Computed properties of TaWAs2 (Pmm2)

This crystal was derived from TaWP2 (Pmm2; itself made from WN by substitution) by replacing P by As.

How was it computed?
Structure relaxed by PBEsol in the program VASP. Relaxed separately: the machine-learned potential PET-MAD-S 1.6.

Computing times, on virtual CPUs of a shared server
Method | k-points | One run
PBEsol (VASP) | 11×11×7 | not given
r2SCAN (GPAW) | 11×11×7 | 4.2 min on 4 CPUs
PET-MAD-S 1.6 | n/a | under 1 s on 1 CPU
One run is the wall time to compute the 4-atom cell from scratch, at fixed geometry with those k-points, plus any analysis of its bands, orbitals and charges, which differs between methods.

The density of states is a broadened average over interpolated bands, and can be 20% or more from the value at the Fermi level itself. The Fermi velocity is from interpolated bands, which at times puts it 10 to 20% too low.

What does the calculation predict?
Formation energy (eV/atom): PBEsol gives −0.268, PET-MAD-S 1.6 gives −0.245
Volume per atom (Å³): PBEsol gives 16.49, PET-MAD-S 1.6 gives 16.75
Bulk modulus (GPa): PET-MAD-S 1.6 gives 181
Density of states at E_F (states/eV per atom): PBEsol gives 0.41
Mean Fermi velocity (10⁵ m/s): PBEsol gives 4.4

It has no band gap in PBEsol, and the states at the Fermi level are mainly W d and Ta d.

What is known of its stability?
At 0 K, PET-MAD-S 1.6 finds no imaginary vibration in a supercell of 16 atoms.

Where are the atoms?
The crystal is orthorhombic (Pmm2). Its primitive cell in POSCAR format:
TaWAs2
1.0
3.3487 0 0
0 3.3966 0
0 0 5.7992
As Ta W
2 1 1
Direct
0.5 0 0.837
0 0 0.3301
0.5 0.5 0.5009
0 0.5 0.9987